Relaxed structures: MgB2

Superlattices of MgB2 and ScB2 were built with (11-20) interfaces. Each has n planes of Mg and then n of Sc, and n was varied. Each stands free: its atoms and lattice relaxed, so the two kinds of layer share one in-plane lattice. The two pure crystals are given unstrained, in the same structure.

MgB2 (P6/mmm), relaxed in mBEEF (VASP):
{"group": "P6/mmm", "cell": {"a": 3.063, "c": 3.486}, "sites": [["B", "2d", "1/3", "2/3", 0.5], ["Mg", "1a", 0, 0, 0]]}

MgScB4 (Pmmm), 1 + 1 superlattice, relaxed in r2SCAN (our DFT code):
{"group": "Pmmm", "cell": {"a": 3.117, "b": 3.523, "c": 5.345}, "sites": [["B", "2r", 0, 0.5, 0.3355], ["B", "2t", 0.5, 0.5, 0.1697], ["Mg", "1d", 0.5, 0, 0.5], ["Sc", "1a", 0, 0, 0]]}

MgScB4 (Pmmm), 1 + 1 superlattice, relaxed in PBEsol (our DFT code):
{"group": "Pmmm", "cell": {"a": 3.107, "b": 3.497, "c": 5.316}, "sites": [["B", "2r", 0, 0.5, 0.3344], ["B", "2t", 0.5, 0.5, 0.1692], ["Mg", "1d", 0.5, 0, 0.5], ["Sc", "1a", 0, 0, 0]]}

MgScB4 (Pmmm), 1 + 1 superlattice, relaxed in LDA (GPAW):
{"group": "Pmmm", "cell": {"a": 3.079, "b": 3.461, "c": 5.265}, "sites": [["B", "2r", 0, 0.5, 0.3343], ["B", "2t", 0.5, 0.5, 0.1693], ["Mg", "1d", 0.5, 0, 0.5], ["Sc", "1a", 0, 0, 0]]}

MgScB4 (Pmmm), 1 + 1 superlattice, relaxed in mBEEF (VASP):
{"group": "Pmmm", "cell": {"a": 3.112, "b": 3.524, "c": 5.335}, "sites": [["B", "2r", 0, 0.5, 0.3363], ["B", "2t", 0.5, 0.5, 0.1697], ["Mg", "1d", 0.5, 0, 0.5], ["Sc", "1a", 0, 0, 0]]}

MgScB4 (Pmmm), 1 + 1 superlattice, relaxed in r2SCAN+D3(BJ) (our DFT code):
{"group": "Pmmm", "cell": {"a": 3.104, "b": 3.502, "c": 5.322}, "sites": [["B", "2r", 0, 0.5, 0.3355], ["B", "2t", 0.5, 0.5, 0.1698], ["Mg", "1d", 0.5, 0, 0.5], ["Sc", "1a", 0, 0, 0]]}

MgScB4 (Pmma), 2 + 2 superlattice, relaxed in PBEsol (our DFT code):
{"group": "Pmma", "cell": {"a": 5.372, "b": 3.492, "c": 6.166}, "sites": [["B", "4j", 0.0822, 0.5, 0.6252], ["B", "4j", 0.0854, 0.5, 0.1235], ["Mg", "2e", 0.25, 0, 0.8744], ["Sc", "2e", 0.25, 0, 0.3751]]}

MgScB4 (Pmma), 2 + 2 superlattice, relaxed in LDA (GPAW):
{"group": "Pmma", "cell": {"a": 5.324, "b": 3.455, "c": 6.108}, "sites": [["B", "4j", 0.0823, 0.5, 0.6252], ["B", "4j", 0.0854, 0.5, 0.1234], ["Mg", "2e", 0.25, 0, 0.8743], ["Sc", "2e", 0.25, 0, 0.3751]]}

MgScB4 (Pmma), 2 + 2 superlattice, relaxed in r2SCAN+D3(BJ) (our DFT code):
{"group": "Pmma", "cell": {"a": 5.37, "b": 3.499, "c": 6.166}, "sites": [["B", "4j", 0.0825, 0.5, 0.6259], ["B", "4j", 0.0855, 0.5, 0.1229], ["Mg", "2e", 0.25, 0, 0.8746], ["Sc", "2e", 0.25, 0, 0.3751]]}
